GdNiAg12 (Fm-3c)

The starting structure is that of LaCoCu12 (Fm-3c), with La replaced by Gd, Co replaced by Ni, and Cu replaced by Ag.

Method
VASP relaxed the atoms and the lattice in PBE+U, with PBE PAW potentials (Ni_pv, Ag, Gd), a 520 eV cutoff, Gaussian smearing of 0.1 eV, U = 6 eV on Gd f and 4×4×4 k-points along the computed cell's own vectors. The spins are collinear and spin–orbit coupling is left out, so no moment has an orbital part. An atom's moment is the part within a sphere round it, so the atoms' moments needn't add up to the cell's. In a test, a search of spin orders like the one below ended with antiparallel spins for three in four known antiferromagnets, and with parallel ones for seven in eight ferromagnets.

Computing times, on virtual CPUs of a shared Intel Xeon server
Method | k-points | Work | Runs | Total CPU time
PBE+U (VASP) | 4×4×4 | 1 cell of 28 atoms, relaxed | 4 | 6 h
A total includes any relaxation, mostly from another method's geometry, and further runs for band edges, spin states, other properties or references, whose cells and meshes can differ.

The PBE+U formation energy is against the pure elements, each relaxed by the same method, and has no fitted corrections. In a test on known compounds, such values lay typically 0.05 eV per atom from measured enthalpies, and over 0.18 in one case of ten.

Structure
The crystal is cubic (Fm-3c). Its 28-atom cell in JSON:
{"lattice_angstrom": [[0.0, 6.4694, 6.4694], [6.4694, 0.0, 6.4694], [6.4694, 6.4694, 0.0]], "species": ["Ni", "Ni", "Ag", "Ag", "Ag", "Ag", "Ag", "Ag", "Ag", "Ag", "Ag", "Ag", "Ag", "Ag", "Ag", "Ag", "Ag", "Ag", "Ag", "Ag", "Ag", "Ag", "Ag", "Ag", "Ag", "Ag", "Gd", "Gd"], "fractional": [[0.5, 0.5, 0.5], [0.0, 0.0, 0.0], [0.2047, 0.4404, 0.7953], [0.4404, 0.2047, 0.5596], [0.5596, 0.7953, 0.4404], [0.2953, 0.0596, 0.9404], [0.0596, 0.2953, 0.7047], [0.7047, 0.0596, 0.2953], [0.2953, 0.9404, 0.7047], [0.0596, 0.9404, 0.2953], [0.7047, 0.2953, 0.9404], [0.4404, 0.5596, 0.7953], [0.7953, 0.4404, 0.5596], [0.5596, 0.2047, 0.7953], [0.5596, 0.4404, 0.2047], [0.7953, 0.2047, 0.4404], [0.2047, 0.5596, 0.4404], [0.2047, 0.7953, 0.5596], [0.4404, 0.7953, 0.2047], [0.9404, 0.2953, 0.0596], [0.9404, 0.7047, 0.2953], [0.2953, 0.7047, 0.0596], [0.9404, 0.0596, 0.7047], [0.7047, 0.9404, 0.0596], [0.0596, 0.7047, 0.9404], [0.7953, 0.5596, 0.2047], [0.25, 0.25, 0.25], [0.75, 0.75, 0.75]]}

Spin moments in μB, in the same order of atoms:
PBE+U: 0.20 0.20 0.00 0.00 0.00 0.00 0.00 0.00 0.00 0.00 0.00 0.00 0.00 0.00 0.00 0.00 0.00 0.00 0.00 0.00 0.00 0.00 0.00 0.00 0.00 0.00 7.00 7.00

Results
Property | Method and value
Net spin moment of the 28-atom cell | PBE+U gives 15.35 μB
Formation energy | PBE+U gives 0.042 eV/atom
Volume | PBE+U gives 19.34 Å³ per atom

In PBE+U the state given has parallel spins, and no gap or one of under 0.1 eV. Its spins started with sizes of 1.5 μB on Ni and 7 μB on Gd. The crystal was first relaxed from a start with the spin of Gd opposed to those of the 3d metals, and two other patterns of signs were then tried at that geometry. The first state is the one given. The nearest other had antiparallel spins that cancel, and lay 16 meV per atom of Gd above it. An order that wasn't tried may lie lower. The relaxation kept the symmetry of the atoms and their starting spins. Any distortions of under 0.02 Å were then averaged out.

As the formation energy is positive, the crystal is unstable against its elements in this method.